Relaxed structures: PtPdSi

The Pd and Pt atoms of PtPdSi were arranged in different patterns on the sites that they share. All patterns used one cell of 12 atoms with 8 of these sites, and the atoms and the lattice relaxed.

PtPdSi (P42/mmc), relaxed in PBE (VASP):
{"group": "P4_2/mmc", "cell": {"a": 4.094, "c": 5.619}, "sites": [["Pd", "2f", 0.5, 0.5, 0.25], ["Pt", "2e", 0, 0, 0.25], ["Si", "2c", 0, 0.5, 0]]}

PtPdSi (P4/nmm), relaxed in PBE (VASP):
{"group": "P4/nmm", "origin": 2, "cell": {"a": 3.975, "c": 5.98}, "sites": [["Pd", "2b", 0.25, 0.75, 0.5], ["Pt", "2a", 0.25, 0.75, 0], ["Si", "2c", 0.25, 0.25, 0.2481]]}
